Relaxed structures: MoNi4

In MoNi4, every Ni atom was replaced by Cu or Pt. Each began in the structure of MoNi4, and the atoms and the lattice relaxed within its symmetry.

MoNi4 (I4/m), relaxed in LDA (VASP):
{"group": "I4/m", "cell": {"a": 5.604, "c": 3.481}, "sites": [["Mo", "2a", 0, 0, 0], ["Ni", "8h", 0.0992, 0.6984, 0.5]]}

MoNi4 (I4/m), relaxed in vdW-DF2 (VASP):
{"group": "I4/m", "cell": {"a": 5.873, "c": 3.645}, "sites": [["Mo", "2a", 0, 0, 0], ["Ni", "8h", 0.1001, 0.7, 0.5]]}

MoNi4 (I4/m), relaxed in r2SCAN+rVV10 (our DFT code):
{"group": "I4/m", "cell": {"a": 5.653, "c": 3.512}, "sites": [["Mo", "2a", 0, 0, 0], ["Ni", "8h", 0.0991, 0.6985, 0.5]]}

MoNi4 (I4/m), relaxed in HSE12 (our DFT code):
{"group": "I4/m", "cell": {"a": 5.658, "c": 3.486}, "sites": [["Mo", "2a", 0, 0, 0], ["Ni", "8h", 0.0991, 0.7009, 0.5]]}

MoNi4 (I4/m), relaxed in HSE06 (our DFT code):
{"group": "I4/m", "cell": {"a": 5.669, "c": 3.499}, "sites": [["Mo", "2a", 0, 0, 0], ["Ni", "8h", 0.0994, 0.7006, 0.5]]}

MoCu4 (I4/m), relaxed in r2SCAN+rVV10 (our DFT code):
{"group": "I4/m", "cell": {"a": 5.633, "c": 3.863}, "sites": [["Cu", "8h", 0.09, 0.6985, 0.5], ["Mo", "2a", 0, 0, 0]]}

MoCu4 (I4/m), relaxed in HSE06 (our DFT code):
{"group": "I4/m", "cell": {"a": 5.693, "c": 3.902}, "sites": [["Cu", "8h", 0.0922, 0.6986, 0.5], ["Mo", "2a", 0, 0, 0]]}

MoCu4 (I4/m), relaxed in LDA (SIESTA):
{"group": "I4/m", "cell": {"a": 5.56, "c": 3.801}, "sites": [["Cu", "8h", 0.0906, 0.6985, 0.5], ["Mo", "2a", 0, 0, 0]]}

MoPt4 (I4/m), relaxed in LDA (VASP):
{"group": "I4/m", "cell": {"a": 6.178, "c": 3.869}, "sites": [["Mo", "2a", 0, 0, 0], ["Pt", "8h", 0.1024, 0.7047, 0.5]]}

MoPt4 (I4/m), relaxed in vdW-DF2 (VASP):
{"group": "I4/m", "cell": {"a": 6.481, "c": 4.05}, "sites": [["Mo", "2a", 0, 0, 0], ["Pt", "8h", 0.1031, 0.7067, 0.5]]}

MoPt4 (I4/m), relaxed in r2SCAN+rVV10 (our DFT code):
{"group": "I4/m", "cell": {"a": 6.215, "c": 3.893}, "sites": [["Mo", "2a", 0, 0, 0], ["Pt", "8h", 0.1025, 0.7049, 0.5]]}

MoPt4 (I4/m), relaxed in HSE12 (our DFT code):
{"group": "I4/m", "cell": {"a": 6.206, "c": 3.878}, "sites": [["Mo", "2a", 0, 0, 0], ["Pt", "8h", 0.1024, 0.7059, 0.5]]}

MoPt4 (I4/m), relaxed in HSE06 (our DFT code):
{"group": "I4/m", "cell": {"a": 6.214, "c": 3.884}, "sites": [["Mo", "2a", 0, 0, 0], ["Pt", "8h", 0.1025, 0.7057, 0.5]]}

MoCu4 (I4/m), held on the lattice of MoNi4, relaxed in r2SCAN (our DFT code):
{"group": "I4/m", "cell": {"a": 5.671, "c": 3.521}, "sites": [["Cu", "8h", 0.0974, 0.6946, 0.5], ["Mo", "2a", 0, 0, 0]]}

MoCu4 (I4/m), held on the lattice of MoNi4, relaxed in PBEsol (our DFT code):
{"group": "I4/m", "cell": {"a": 5.653, "c": 3.512}, "sites": [["Cu", "8h", 0.0979, 0.6951, 0.5], ["Mo", "2a", 0, 0, 0]]}

MoCu4 (I4/m), held on the lattice of MoNi4, relaxed in vdW-DF2 (VASP):
{"group": "I4/m", "cell": {"a": 5.873, "c": 3.645}, "sites": [["Cu", "8h", 0.0983, 0.6955, 0.5], ["Mo", "2a", 0, 0, 0]]}

MoCu4 (I4/m), held on the lattice of MoNi4, relaxed in r2SCAN+rVV10 (our DFT code):
{"group": "I4/m", "cell": {"a": 5.652, "c": 3.512}, "sites": [["Cu", "8h", 0.0972, 0.6946, 0.5], ["Mo", "2a", 0, 0, 0]]}

MoCu4 (I4/m), held on the lattice of MoNi4, relaxed in HSE06 (our DFT code):
{"group": "I4/m", "cell": {"a": 5.669, "c": 3.498}, "sites": [["Cu", "8h", 0.0983, 0.6944, 0.5], ["Mo", "2a", 0, 0, 0]]}

MoCu4 (I4/m), held on the lattice of MoNi4, relaxed in LDA (SIESTA):
{"group": "I4/m", "cell": {"a": 5.584, "c": 3.476}, "sites": [["Cu", "8h", 0.0974, 0.6949, 0.5], ["Mo", "2a", 0, 0, 0]]}
